Trigonal HgMg2S2Te from first principles

HgMg2S2Te was modelled from HgZn2S2Te (P3m1; itself made from ZnS by substitution) by replacing Zn by Mg.

Method
Structure relaxed by r2SCAN in the program VASP. Also run on that structure: the hybrid HSE06 (VASP). Relaxed separately: PBEsol (VASP) and the machine-learned potential PET-OMAD-S.

Computing times, on virtual CPUs of a shared Intel Xeon server
Method | k-points | One run
r2SCAN (VASP) | 8×8×2 | 5.9 min on 2 CPUs
PBEsol (VASP) | 8×8×2 | 2.9 min on 1 CPU
r2SCAN-L (VASP) | 8×8×2 | 10 min on 1 CPU
HSE06 (VASP) | 4×4×1 | 4.2 min on 6 CPUs
PET-OMAD-S | n/a | under 1 s on 1 CPU
One run is the wall time to compute the 12-atom cell from scratch, at fixed geometry with those k-points, plus any analysis of its bands, orbitals and charges, which differs between methods.

Spin-orbit coupling is left out of the properties listed below, though the crystal holds Hg and Te. The formation energy's elemental references include the S8 molecule.

Structure
The crystal is trigonal (P3m1). Its primitive cell in POSCAR format:
HgMg2S2Te
1.0
4.2358 0 0
-2.1179 3.6683 0
0 0 20.7501
S Mg Te Hg
4 4 2 2
Direct
0.6667 0.3333 0.789
0.3333 0.6667 0.2784
0 0 0.6408
0 0 0.1296
0.3333 0.6667 0.8216
0.6667 0.3333 0.6709
0.3333 0.6667 0.1604
0 0 0.0121
0.3333 0.6667 0.956
0.6667 0.3333 0.455
0.6667 0.3333 0.3184
0 0 0.5179

Properties
Method | Band gap (eV) | Formation energy (eV/atom) | Volume per atom (Å³) | Bulk modulus (GPa)
r2SCAN | 0.00 | −1.003 | 26.87 | n/a
HSE06 | 0.33 | n/a | n/a | n/a
PBEsol | 0.00 | −0.842 | 26.52 | n/a
PET-OMAD-S | n/a | −0.851 | 26.48 | 47

It has no band gap in r2SCAN.

Stability
At 0 K, PET-OMAD-S finds a vibration that is very soft or unstable.